Relaxed structures: K2NaInI4

The amount of Br in K2NaInI4 was varied, by putting it in place of one I atom (next to 1 In, 3 K and 2 Na) in cells of 48, 32 and 16 atoms. In each cell the atoms and the lattice relaxed.

K2NaInI4 (P2/m), relaxed in WC (Quantum ESPRESSO):
{"group": "P2/m", "cell": {"a": 8.358, "b": 4.826, "c": 8.422, "beta": 109.32}, "sites": [["I", "2m", 0.2685, 0, 0.765], ["I", "2n", 0.2626, 0.5, 0.2441], ["In", "1g", 0.5, 0, 0.5], ["K", "1a", 0, 0, 0], ["K", "1f", 0, 0.5, 0.5], ["Na", "1e", 0.5, 0.5, 0]]}

K2NaInI4 (P2/m), relaxed in TPSS (VASP):
{"group": "P2/m", "cell": {"a": 8.56, "b": 4.956, "c": 8.645, "beta": 109.36}, "sites": [["I", "2m", 0.2686, 0, 0.7659], ["I", "2n", 0.2632, 0.5, 0.2422], ["In", "1g", 0.5, 0, 0.5], ["K", "1a", 0, 0, 0], ["K", "1f", 0, 0.5, 0.5], ["Na", "1e", 0.5, 0.5, 0]]}

K2NaInI4 (P2/m), relaxed in r2SCAN0+SOC (our DFT code):
{"group": "P2/m", "cell": {"a": 8.455, "b": 4.884, "c": 8.544, "beta": 109.27}, "sites": [["I", "2m", 0.2663, 0, 0.7665], ["I", "2n", 0.2591, 0.5, 0.2401], ["In", "1g", 0.5, 0, 0.5], ["K", "1a", 0, 0, 0], ["K", "1f", 0, 0.5, 0.5], ["Na", "1e", 0.5, 0.5, 0]]}

Br substituting for I (next to 1 In, 3 K and 2 Na) in K2NaInI4 (P2/m), 4.17% Br, relaxed in HSE06 (our DFT code):
48
Lattice="8.4936 9.8388 0.0021 2.829 -9.8387 -8.0876 -5.6661 9.8402 -8.0921" pbc="T T T"
I 2.751 4.954 -14.253
I -1.299 2.466 -14.234
In -0.048 0.006 -12.118
K 4.255 2.478 -12.127
In 0.006 4.932 -12.14
K 4.301 7.463 -12.059
K 4.296 12.222 -12.065
I 1.276 -2.446 -10.046
I 5.767 0.012 -9.974
I 1.283 2.442 -10.045
I 9.791 2.461 -10.04
I -2.732 4.883 -9.974
I 5.756 4.959 -9.967
I 1.307 7.388 -10.031
I -2.741 9.826 -9.996
Br 5.694 9.841 -9.954
I 1.302 12.297 -10.028
Na -1.502 2.301 -8.206
Na 6.985 7.539 -8.207
K 2.81 -4.914 -8.084
Na 7.088 -2.465 -8.074
K 2.835 -0.004 -8.095
Na 7.097 2.481 -8.055
K 2.813 4.91 -8.087
Na -1.405 7.371 -8.074
K 2.89 9.84 -8.133
Na -1.412 12.31 -8.082
K 2.828 14.765 -8.084
I -0.118 -0.01 -6.239
I 8.419 -0.007 -6.171
I -0.099 4.931 -6.183
I 4.367 7.385 -6.163
I -0.12 9.854 -6.163
I 4.364 12.286 -6.159
I 4.358 -2.457 -6.141
I 4.354 2.455 -6.143
I 8.413 4.864 -6.149
I -4.132 7.387 -6.147
K 1.409 -2.488 -4.054
K 1.408 2.461 -4.054
In -2.823 4.915 -4.065
In 5.677 4.913 -4.056
In 5.66 0.001 -4.042
K 1.421 7.383 -4.045
In 5.659 9.834 -4.043
I 2.921 4.918 -1.88
I 6.967 7.379 -1.949
K 0.003 0.005 -0.008

Br substituting for I (next to 1 In, 3 K and 2 Na) in K2NaInI4 (P2/m), 4.17% Br, relaxed in PBEsol (our DFT code):
48
Lattice="8.3185 9.6222 0.0016 2.771 -9.622 -7.9232 -5.5485 9.6232 -7.9267" pbc="T T T"
I 2.685 4.849 -13.956
I -1.268 2.417 -13.929
In -0.074 0.006 -11.853
K 4.168 2.418 -11.883
In 0.007 4.822 -11.891
K 4.221 7.303 -11.811
K 4.212 11.958 -11.821
I 1.249 -2.394 -9.865
I 1.257 2.389 -9.862
I 9.579 2.407 -9.857
I 5.661 0.004 -9.776
I -2.662 4.789 -9.776
I 5.652 4.835 -9.768
I 1.275 7.223 -9.848
I -2.666 9.616 -9.79
Br 5.596 9.626 -9.762
I 1.272 12.026 -9.846
Na -1.455 2.274 -8.024
Na 6.865 7.336 -8.012
K 2.833 9.621 -7.967
K 2.752 -4.804 -7.923
Na 6.94 -2.408 -7.912
K 2.777 -0.005 -7.93
Na 6.945 2.42 -7.899
K 2.757 4.799 -7.924
Na -1.376 7.216 -7.913
Na -1.377 12.041 -7.912
K 2.769 14.44 -7.922
I -0.12 -0.009 -6.095
I -0.122 4.794 -6.072
I 4.278 -2.405 -5.998
I 8.23 0.001 -6.044
I 4.274 2.4 -5.999
I 8.215 4.789 -6.039
I -4.04 7.222 -6.007
I 4.281 7.216 -6.015
I -0.137 9.632 -6.029
I 4.281 12.019 -6.014
K 1.384 -2.424 -3.967
In 5.546 0.001 -3.961
K 1.382 2.404 -3.968
In -2.772 4.806 -3.981
In 5.555 4.806 -3.97
K 1.386 7.213 -3.97
In 5.542 9.617 -3.963
I 6.813 7.217 -1.929
I 2.876 4.809 -1.847
K 0.002 0.006 -0.009

Br substituting for I (next to 1 In, 3 K and 2 Na) in K2NaInI4 (P2/m), 4.17% Br, relaxed in r2SCAN (our DFT code):
48
Lattice="8.4332 9.7604 0.0022 2.8091 -9.7606 -8.0485 -5.6259 9.7618 -8.0526" pbc="T T T"
I -1.295 2.452 -14.169
I 2.735 4.92 -14.181
K 4.225 2.456 -12.068
In 0.006 4.895 -12.083
In -0.065 0.006 -12.05
K 4.28 7.411 -11.994
K 4.272 12.121 -12.002
I 1.271 -2.424 -10.003
I 1.279 2.42 -10.001
I 9.725 2.441 -9.993
I 1.303 7.329 -9.984
I 1.299 12.199 -9.982
I 5.725 0.008 -9.925
I -2.714 4.851 -9.926
I 5.716 4.912 -9.916
I -2.718 9.751 -9.942
Br 5.654 9.764 -9.894
Na -1.484 2.296 -8.156
Na 6.946 7.458 -8.151
K 2.814 -0.004 -8.057
K 2.793 4.868 -8.052
K 2.868 9.761 -8.091
K 2.788 -4.872 -8.049
Na 7.038 -2.444 -8.036
Na 7.043 2.457 -8.022
Na -1.397 7.314 -8.039
Na -1.4 12.214 -8.04
K 2.807 14.647 -8.046
I -0.112 -0.01 -6.204
I -0.105 4.873 -6.167
I 4.324 -2.438 -6.112
I 8.36 -0.003 -6.144
I 4.321 2.435 -6.115
I 8.348 4.84 -6.129
I -4.105 7.325 -6.121
I 4.327 7.322 -6.13
I -0.123 9.772 -6.13
I 4.327 12.189 -6.127
K 1.401 -2.462 -4.032
In 5.622 0.002 -4.024
K 1.4 2.437 -4.033
In -2.805 4.872 -4.047
In 5.635 4.875 -4.037
K 1.408 7.318 -4.029
In 5.619 9.754 -4.024
I 2.899 4.879 -1.871
I 6.921 7.321 -1.939
K 0.005 0.006 -0.008

Br substituting for I (next to 1 In, 3 K and 2 Na) in K2NaInI4 (P2/m), 4.17% Br, relaxed in r2SCAN0+SOC (our DFT code):
48
Lattice="8.4265 9.7526 0.0041 2.8057 -9.7533 -8.0447 -5.6227 9.7534 -8.0488" pbc="T T T"
I -1.297 2.449 -14.169
I 2.734 4.916 -14.176
K 4.22 2.455 -12.061
In 0.005 4.891 -12.077
In -0.061 0.006 -12.048
K 4.274 7.404 -11.987
K 4.266 12.111 -11.994
I 1.272 -2.422 -9.992
I 1.279 2.417 -9.99
I 9.719 2.438 -9.979
I 1.302 7.323 -9.971
I 1.298 12.19 -9.968
I 5.716 0.007 -9.917
I -2.717 4.845 -9.918
I 5.706 4.909 -9.907
I -2.721 9.742 -9.935
Br 5.643 9.756 -9.883
Na -1.488 2.289 -8.154
K 2.811 -0.005 -8.052
Na 6.935 7.458 -8.149
K 2.863 9.753 -8.086
K 2.784 -4.869 -8.044
Na 7.031 -2.442 -8.031
Na 7.037 2.455 -8.016
K 2.789 4.863 -8.047
Na -1.397 7.306 -8.035
Na -1.401 12.204 -8.037
K 2.803 14.635 -8.04
I -0.11 -0.011 -6.204
I -0.102 4.871 -6.164
I 4.317 -2.436 -6.115
I 8.357 -0.003 -6.142
I 4.314 2.432 -6.118
I 8.344 4.833 -6.124
I -4.103 7.319 -6.124
I 4.32 7.316 -6.133
I -0.121 9.765 -6.128
I 4.32 12.179 -6.129
K 1.399 -2.461 -4.03
In 5.617 0.002 -4.021
K 1.398 2.435 -4.031
In -2.802 4.868 -4.046
In 5.631 4.87 -4.035
K 1.407 7.312 -4.025
In 5.613 9.745 -4.02
I 2.893 4.875 -1.866
I 6.918 7.315 -1.93
K 0.005 0.005 -0.008

Br substituting for I (next to 1 In, 3 K and 2 Na) in K2NaInI4 (P2/m), 6.25% Br, relaxed in HSE06 (our DFT code):
32
Lattice="5.6591 0 8.0842 -8.481 9.8277 -0.0052 -8.481 -9.8277 -0.0052" pbc="T T T"
K -8.497 -4.926 -0.001
Na -12.701 -2.479 0.02
Na -12.701 2.479 0.02
K -8.497 4.926 -0.001
I -6.948 -7.371 1.939
I -2.91 -4.883 1.921
I -6.948 -2.447 1.921
I -11.42 0 1.918
I -2.92 0 1.869
I -6.948 2.447 1.921
I -2.91 4.883 1.921
I -6.948 7.371 1.939
In -5.635 -4.899 4.019
K -9.886 -2.473 4.033
In -5.657 0 4.037
K -9.886 2.473 4.033
In -5.635 4.899 4.019
K -1.36 -2.38 4.103
In 2.781 0 4.068
K -1.36 2.38 4.103
I -4.368 -7.386 6.121
I -4.342 -2.451 6.138
I -4.342 2.451 6.138
I -4.368 7.386 6.121
I 0.1 -4.882 6.204
I -8.37 0 6.183
Br 0.042 0 6.213
I 0.1 4.882 6.204
Na 1.349 -2.319 7.986
K -2.755 0 8.031
Na 1.349 2.319 7.986
K -11.292 0 8.062

Br substituting for I (next to 1 In, 3 K and 2 Na) in K2NaInI4 (P2/m), 6.25% Br, relaxed in PBEsol (our DFT code):
32
Lattice="5.5424 0 7.9188 -8.3066 9.6119 -0.0048 -8.3066 -9.6119 -0.0048" pbc="T T T"
K -8.322 -4.818 -0.003
Na -12.441 -2.423 0.017
Na -12.441 2.423 0.017
K -8.322 4.818 -0.003
I -2.87 0 1.84
I -6.796 -7.205 1.914
I -2.869 -4.747 1.876
I -6.802 -2.397 1.903
I -11.207 0 1.888
I -6.802 2.397 1.903
I -2.869 4.747 1.876
I -6.796 7.205 1.914
In -5.524 -4.791 3.941
K -9.686 -2.423 3.946
K -9.686 2.423 3.946
In -5.524 4.791 3.941
K -1.325 -2.321 4.023
In -5.541 0 3.952
In 2.704 0 3.997
K -1.325 2.321 4.023
I -4.279 -7.222 5.974
I -4.262 -2.397 5.994
I -4.262 2.397 5.994
I -4.279 7.222 5.974
I 0.112 -4.782 6.073
I -8.184 0 6.053
Br 0.057 0 6.079
I 0.112 4.782 6.073
Na 1.333 -2.283 7.833
Na 1.333 2.283 7.833
K -11.059 0 7.898
K -2.701 0 7.87

Br substituting for I (next to 1 In, 3 K and 2 Na) in K2NaInI4 (P2/m), 6.25% Br, relaxed in r2SCAN (our DFT code):
32
Lattice="5.618 0 8.0446 -8.42 9.7491 -0.0048 -8.42 -9.7491 -0.0048" pbc="T T T"
K -8.437 -4.888 -0.005
Na -12.611 -2.461 0.017
Na -12.611 2.461 0.017
K -8.437 4.888 -0.005
I -6.899 -7.309 1.925
I -2.891 -4.825 1.907
I -6.906 -2.43 1.913
I -11.343 0 1.914
I -2.895 0 1.861
I -6.906 2.43 1.913
I -2.891 4.825 1.907
I -6.899 7.309 1.925
In -5.595 -4.858 3.997
K -9.815 -2.457 4.014
In -5.617 0 4.015
K -9.815 2.457 4.014
In -5.595 4.858 3.997
K -1.342 -2.351 4.089
In 2.748 0 4.054
K -1.342 2.351 4.089
I -4.331 -7.33 6.086
I -4.308 -2.431 6.107
I -4.308 2.431 6.107
I -4.331 7.33 6.086
I 0.099 -4.844 6.175
I -8.307 0 6.153
Br 0.042 0 6.199
I 0.099 4.844 6.175
Na 1.343 -2.305 7.953
K -11.209 0 8.022
K -2.742 0 7.997
Na 1.343 2.305 7.953

Br substituting for I (next to 1 In, 3 K and 2 Na) in K2NaInI4 (P2/m), 6.25% Br, relaxed in r2SCAN0+SOC (our DFT code):
32
Lattice="5.6134 0 8.0424 -8.4128 9.7418 -0.005 -8.4128 -9.7418 -0.005" pbc="T T T"
K -8.431 -4.884 -0.005
Na -12.6 -2.461 0.017
Na -12.6 2.461 0.017
K -8.431 4.884 -0.005
I -6.896 -7.303 1.917
I -2.885 -4.823 1.906
I -6.903 -2.428 1.906
I -11.33 0 1.912
I -2.888 0 1.857
I -6.903 2.428 1.906
I -2.885 4.823 1.906
I -6.896 7.303 1.917
In -5.589 -4.854 3.994
K -9.805 -2.456 4.013
In -5.612 0 4.015
In 2.752 0 4.049
K -9.805 2.456 4.013
In -5.589 4.854 3.994
K -1.342 -2.35 4.087
K -1.342 2.35 4.087
I -4.323 -7.325 6.089
I -4.302 -2.429 6.113
I -4.302 2.429 6.113
I -4.323 7.325 6.089
I 0.095 -4.839 6.177
I -8.302 0 6.155
Br 0.035 0 6.201
I 0.095 4.839 6.177
Na 1.338 -2.298 7.947
Na 1.338 2.298 7.947
K -11.198 0 8.019
K -2.74 0 7.995

Br substituting for I (next to 1 In, 3 K and 2 Na) in K2NaInI4 (P2/m), 12.5% Br, relaxed in HSE06 (our DFT code):
16
Lattice="-8.4383 4.9051 -0.0102 -8.4383 -4.9051 -0.0102 5.6354 0 8.0634" pbc="T T T"
I -6.904 -2.442 1.907
I -2.896 0 1.872
I -6.904 2.442 1.907
I -11.336 0 1.976
In -14.062 0 3.996
In -5.617 0 4.012
K -1.342 -2.392 4.093
K -1.342 2.392 4.093
I -4.337 -2.463 6.108
I -4.337 2.463 6.108
I -8.309 0 6.182
Br 0.025 0 6.214
Na 1.356 -2.31 7.975
K -11.231 0 8.035
K -2.777 0 8.017
Na 1.356 2.31 7.975

Br substituting for I (next to 1 In, 3 K and 2 Na) in K2NaInI4 (P2/m), 12.5% Br, relaxed in PBEsol (our DFT code):
16
Lattice="-8.2667 4.797 -0.0087 -8.2667 -4.797 -0.0087 5.5195 0 7.8989" pbc="T T T"
I -2.844 0 1.843
I -6.761 -2.386 1.887
I -11.143 0 1.916
I -6.761 2.386 1.887
In -5.5 0 3.928
K -1.314 -2.34 4.007
In 2.714 0 3.962
K -1.314 2.34 4.007
I -4.25 -2.41 5.961
I -4.25 2.41 5.961
I -8.127 0 6.052
Br 0.046 0 6.074
Na 1.343 -2.29 7.829
K -2.719 0 7.85
Na 1.343 2.29 7.829
K -11.002 0 7.872

Br substituting for I (next to 1 In, 3 K and 2 Na) in K2NaInI4 (P2/m), 12.5% Br, relaxed in r2SCAN (our DFT code):
16
Lattice="-8.3732 4.8649 -0.0079 -8.3732 -4.8649 -0.0079 5.5897 0 8.0235" pbc="T T T"
I -6.858 -2.417 1.895
I -2.868 0 1.866
I -6.858 2.417 1.895
I -11.262 0 1.963
In -5.573 0 3.988
In 2.772 0 4.003
K -1.325 -2.365 4.079
K -1.325 2.365 4.079
I -4.3 -2.448 6.073
I -4.3 2.448 6.073
I -8.244 0 6.154
Br 0.024 0 6.197
Na 1.349 -2.303 7.943
Na 1.349 2.303 7.943
K -11.145 0 7.998
K -2.765 0 7.975

Br substituting for I (next to 1 In, 3 K and 2 Na) in K2NaInI4 (P2/m), 12.5% Br, relaxed in WC (Quantum ESPRESSO):
16
Lattice="-8.2814 4.8027 -0.0092 -8.2814 -4.8027 -0.0092 5.5298 0 7.905" pbc="T T T"
I -2.851 0 1.846
I -6.771 -2.387 1.896
I -11.173 0 1.917
I -6.771 2.387 1.896
In -5.508 0 3.93
K -1.317 -2.343 4.009
In 2.714 0 3.969
K -1.317 2.343 4.009
I -4.259 -2.415 5.959
I -4.259 2.415 5.959
I -8.138 0 6.05
Br 0.051 0 6.076
Na 1.349 -2.296 7.836
Na 1.349 2.296 7.836
K -11.019 0 7.878
K -2.724 0 7.855

Br substituting for I (next to 1 In, 3 K and 2 Na) in K2NaInI4 (P2/m), 12.5% Br, relaxed in TPSS (VASP):
16
Lattice="-8.4896 4.9329 -0.0093 -8.4896 -4.9329 -0.0093 5.6687 0 8.111" pbc="T T T"
I -6.927 -2.459 1.938
I -2.937 0 1.879
I -6.927 2.459 1.938
I -11.438 0 1.963
In -5.646 0 4.035
K -1.357 -2.407 4.109
In 2.804 0 4.071
K -1.357 2.407 4.109
I -4.377 -2.473 6.136
I -4.377 2.473 6.136
I -8.352 0 6.214
Br 0.048 0 6.227
Na 1.377 -2.377 8.036
Na 1.377 2.377 8.036
K -11.303 0 8.089
K -2.775 0 8.065

Br substituting for I (next to 1 In, 3 K and 2 Na) in K2NaInI4 (P2/m), 12.5% Br, relaxed in r2SCAN0+SOC (our DFT code):
16
Lattice="-8.3672 4.8625 -0.0083 -8.3672 -4.8625 -0.0083 5.5861 0 8.021" pbc="T T T"
I -6.854 -2.416 1.888
I -2.863 0 1.862
I -6.854 2.416 1.888
I -11.249 0 1.965
In -5.569 0 3.986
In 2.778 0 3.997
K -1.324 -2.363 4.078
K -1.324 2.363 4.078
I -4.293 -2.446 6.078
I -4.293 2.446 6.078
I -8.241 0 6.155
Br 0.017 0 6.2
Na 1.345 -2.294 7.936
Na 1.345 2.294 7.936
K -11.136 0 7.995
K -2.764 0 7.974
